KTlMnO2 (Ama2)

The starting structure is that of KNaMnO2 (Cccm), with Na replaced by Tl.

Method
VASP relaxed the atoms and the lattice in PBE+U, with PBE PAW potentials (O, K_sv, Mn_pv, Tl_d), a 520 eV cutoff, Gaussian smearing of 0.05 eV, U = 3.9 eV on Mn d and 3×3×3 k-points along the computed cell's own vectors. r2SCAN was run once at that geometry, with no U, from the same starting spins. The spins are collinear and spin–orbit coupling is left out, so no moment has an orbital part. An atom's moment is the part within a sphere round it, so the atoms' moments needn't add up to the cell's. In a test, such moments on V to Ni lay typically 0.2 to 0.4 μB from measured ordered moments. In a test, a search of spin orders like the one below ended with antiparallel spins for three in four known antiferromagnets, and with parallel ones for seven in eight ferromagnets.

Computing times, on virtual CPUs of a shared server
Method | k-points | Work | Runs | Total CPU time
PBE+U (VASP) | 3×3×3 | 1 cell of 20 atoms, relaxed | 12 | 2.6 h
r2SCAN (VASP) | 3×3×3 | 1 cell of 20 atoms, fixed geometry | 1 | 25 min
A total includes any relaxation, mostly from another method's geometry, and further runs for band edges, spin states, other properties or references, whose cells and meshes can differ.

A machine-learned potential finds that the relaxed structure, once disturbed, distorts and gains about 65 meV per atom or more. The relaxed crystal lies within 0.1 Å of the higher symmetry Cccm. In a test of crystals so near a higher symmetry, about one in twenty had stopped over 1 meV per atom short of its minimum. The PBE+U formation energy is against the pure elements, each relaxed by the same method but with no U on Mn. It includes the fitted corrections of Wang et al. (2021) that the Materials Project uses: −0.687 eV for each O and −1.668 eV for each Mn. In a test on known compounds, such values lay typically 0.05 eV per atom from measured enthalpies, and over 0.18 in one case of ten. It doesn't show whether the crystal is stable against other compounds.

Structure
The crystal is orthorhombic, Ama2 (No. 40), with a = 6.976 Å, b = 11.309 Å, c = 10.021 Å. These and the sites are of the conventional cell, and the computed one has 20 atoms.

Element | Site | Position | Spin moment in PBE+U (μB) | Spin moment in r2SCAN (μB)
O | 8c | 0.0006, 0.2700, 0.4993 | 0.00 | 0.00
O | 4b | 1/4, 0.1103, 0.7118 | −0.02 | −0.02
O | 4b | 3/4, 0.1102, 0.2880 | 0.02 | 0.02
K | 4b | 1/4, 0.2497, 0.2516 | 0.00 | 0.00
K | 4a | 0, 0, 0.5001 | 0.00 | 0.00
Mn | 4b | 3/4, 0.2340, 0.1050 | 4.46 | 4.28
Mn | 4b | 1/4, 0.2341, 0.8951 | −4.46 | −4.28
Tl | 4a | 0, 0, 0.8477 | 0.01 | 0.01
Tl | 4a | 0, 0, 0.1520 | −0.01 | −0.01

Results
Property | Method and value
Net spin moment of the 20-atom cell | PBE+U gives 0.00 μB, r2SCAN gives 0.00 μB
Formation energy | PBE+U gives −1.339 eV/atom
Volume | PBE+U gives 19.76 Å³ per atom

In PBE+U the state given has antiparallel spins that cancel, and a gap at the computed k-points. Its spins started with sizes of 5 μB on Mn. The crystal was first relaxed from a start with parallel spins, and two other patterns of signs were then tried at that geometry. The lower lay 63 meV per atom of Mn below the first state, so it was relaxed in its turn and is the one given. The first had parallel spins, with a net moment of 19.64 μB for this cell. An order that wasn't tried may lie lower. The relaxation kept the symmetry of the atoms and their starting spins. Any distortions of under 0.02 Å were then averaged out. The crystal started in the space group Cccm and ended in Ama2. That change may belong to this one state at 0 K, and need not be seen in a sample.